Relaxed structures: MoSTe

In MoSTe, every Mo atom was replaced by Sn, W or Re. Each began in the structure of MoSTe, and the atoms and the lattice relaxed within its symmetry.

SnSTe (R3m), unstable to distortion according to a learned potential, relaxed in PBE+D3(BJ):
{"group": "R3m", "cell": {"a": 3.552, "c": 21.117}, "sites": [["S", "3a", 0, 0, 0.5763], ["Sn", "3a", 0, 0, 0.9848], ["Te", "3a", 0, 0, 0.7729]]}

SnSTe (R3m), held on the lattice of MoSTe, relaxed in PBE+D3(BJ):
{"group": "R3m", "cell": {"a": 3.328, "c": 19.13}, "sites": [["S", "3a", 0, 0, 0.4346], ["Sn", "3a", 0, 0, 0.0121], ["Te", "3a", 0, 0, 0.2193]]}
